Relaxed structures: ZrSnS2Se2

Biaxial strain was applied to ZrSnS2Se2 in the (0001) plane. Positive strain is tensile. The atoms and the rest of the lattice relaxed, so that the only stress is the imposed one.

ZrSnS2Se2 (P3m1), -2.4% biaxial strain in the (0001) plane, relaxed in r2SCAN+D3(BJ) (VASP):
{"group": "P3m1", "cell": {"a": 3.645, "c": 12.242}, "sites": [["S", "1c", "2/3", "1/3", 0.1252], ["S", "1c", "2/3", "1/3", 0.6222], ["Se", "1b", "1/3", "2/3", 0.3706], ["Se", "1b", "1/3", "2/3", 0.872], ["Sn", "1a", 0, 0, 0.0047], ["Zr", "1a", 0, 0, 0.5053]]}

ZrSnS2Se2 (P3m1), -2.4% biaxial strain in the (0001) plane, relaxed in rev-vdW-DF2 (VASP):
{"group": "P3m1", "cell": {"a": 3.651, "c": 12.162}, "sites": [["S", "1c", "2/3", "1/3", 0.1292], ["S", "1c", "2/3", "1/3", 0.6234], ["Se", "1b", "1/3", "2/3", 0.368], ["Se", "1b", "1/3", "2/3", 0.869], ["Sn", "1a", 0, 0, 0.0054], ["Zr", "1a", 0, 0, 0.5051]]}

ZrSnS2Se2 (P3m1), -1.2% biaxial strain in the (0001) plane, relaxed in r2SCAN+D3(BJ) (VASP):
{"group": "P3m1", "cell": {"a": 3.69, "c": 12.163}, "sites": [["S", "1c", "2/3", "1/3", 0.125], ["S", "1c", "2/3", "1/3", 0.6211], ["Se", "1b", "1/3", "2/3", 0.3712], ["Se", "1b", "1/3", "2/3", 0.8726], ["Sn", "1a", 0, 0, 0.0049], ["Zr", "1a", 0, 0, 0.5052]]}

ZrSnS2Se2 (P3m1), -1.2% biaxial strain in the (0001) plane, relaxed in rev-vdW-DF2 (VASP):
{"group": "P3m1", "cell": {"a": 3.696, "c": 12.077}, "sites": [["S", "1c", "2/3", "1/3", 0.1291], ["S", "1c", "2/3", "1/3", 0.6222], ["Se", "1b", "1/3", "2/3", 0.3684], ["Se", "1b", "1/3", "2/3", 0.8696], ["Sn", "1a", 0, 0, 0.0056], ["Zr", "1a", 0, 0, 0.505]]}

ZrSnS2Se2 (P3m1), +1.2% biaxial strain in the (0001) plane, relaxed in r2SCAN+D3(BJ) (VASP):
{"group": "P3m1", "cell": {"a": 3.78, "c": 11.991}, "sites": [["S", "1c", "2/3", "1/3", 0.1246], ["S", "1c", "2/3", "1/3", 0.619], ["Se", "1b", "1/3", "2/3", 0.3723], ["Se", "1b", "1/3", "2/3", 0.8736], ["Sn", "1a", 0, 0, 0.0054], ["Zr", "1a", 0, 0, 0.5052]]}

ZrSnS2Se2 (P3m1), +1.2% biaxial strain in the (0001) plane, relaxed in rev-vdW-DF2 (VASP):
{"group": "P3m1", "cell": {"a": 3.786, "c": 11.893}, "sites": [["S", "1c", "2/3", "1/3", 0.129], ["S", "1c", "2/3", "1/3", 0.6201], ["Se", "1b", "1/3", "2/3", 0.3693], ["Se", "1b", "1/3", "2/3", 0.8705], ["Sn", "1a", 0, 0, 0.0061], ["Zr", "1a", 0, 0, 0.505]]}

ZrSnS2Se2 (P3m1), +2.4% biaxial strain in the (0001) plane, relaxed in r2SCAN+D3(BJ) (VASP):
{"group": "P3m1", "cell": {"a": 3.824, "c": 11.899}, "sites": [["S", "1c", "2/3", "1/3", 0.1245], ["S", "1c", "2/3", "1/3", 0.6179], ["Se", "1b", "1/3", "2/3", 0.3728], ["Se", "1b", "1/3", "2/3", 0.8741], ["Sn", "1a", 0, 0, 0.0056], ["Zr", "1a", 0, 0, 0.5051]]}

ZrSnS2Se2 (P3m1), +2.4% biaxial strain in the (0001) plane, relaxed in rev-vdW-DF2 (VASP):
{"group": "P3m1", "cell": {"a": 3.831, "c": 11.794}, "sites": [["S", "1c", "2/3", "1/3", 0.1291], ["S", "1c", "2/3", "1/3", 0.6189], ["Se", "1b", "1/3", "2/3", 0.3697], ["Se", "1b", "1/3", "2/3", 0.8709], ["Sn", "1a", 0, 0, 0.0064], ["Zr", "1a", 0, 0, 0.5049]]}

ZrSnS2Se2 (P3m1), +2.4% biaxial strain in the (0001) plane, other dimensions held, relaxed in r2SCAN+D3(BJ) (VASP):
{"group": "P3m1", "cell": {"a": 3.824, "c": 12.08}, "sites": [["S", "1c", "2/3", "1/3", 0.1229], ["S", "1c", "2/3", "1/3", 0.6163], ["Se", "1b", "1/3", "2/3", 0.3745], ["Se", "1b", "1/3", "2/3", 0.8758], ["Sn", "1a", 0, 0, 0.0055], ["Zr", "1a", 0, 0, 0.5051]]}

ZrSnS2Se2 (P3m1), +2.4% biaxial strain in the (0001) plane, other dimensions held, relaxed in rev-vdW-DF2 (VASP):
{"group": "P3m1", "cell": {"a": 3.831, "c": 11.987}, "sites": [["S", "1c", "2/3", "1/3", 0.1276], ["S", "1c", "2/3", "1/3", 0.6169], ["Se", "1b", "1/3", "2/3", 0.3714], ["Se", "1b", "1/3", "2/3", 0.873], ["Sn", "1a", 0, 0, 0.0066], ["Zr", "1a", 0, 0, 0.5046]]}
